Relaxed structures: VReS4

In VReS4 at 0.5 GPa, every S atom was replaced by Se or Te. Each began in the structure of VReS4, and the atoms and the lattice relaxed at 0.5 GPa within its symmetry.

VReS4 (P-3m1), at 0.5 GPa, spin-polarized, relaxed in rev-vdW-DF2 (VASP):
{"group": "P-3m1", "cell": {"a": 3.153, "c": 23.435}, "sites": [["Re", "2d", "1/3", "2/3", 0.1267], ["S", "2d", "1/3", "2/3", 0.3118], ["S", "2d", "1/3", "2/3", 0.4379], ["S", "2d", "1/3", "2/3", 0.807], ["S", "2d", "1/3", "2/3", 0.9413], ["V", "2d", "1/3", "2/3", 0.6248]]}

VReSe4 (P-3m1), at 0.5 GPa, spin-polarized, relaxed in rev-vdW-DF2 (VASP):
{"group": "P-3m1", "cell": {"a": 3.305, "c": 24.919}, "sites": [["Re", "2d", "1/3", "2/3", 0.1264], ["Se", "2d", "1/3", "2/3", 0.311], ["Se", "2d", "1/3", "2/3", 0.4386], ["Se", "2d", "1/3", "2/3", 0.8074], ["Se", "2d", "1/3", "2/3", 0.9412], ["V", "2d", "1/3", "2/3", 0.625]]}
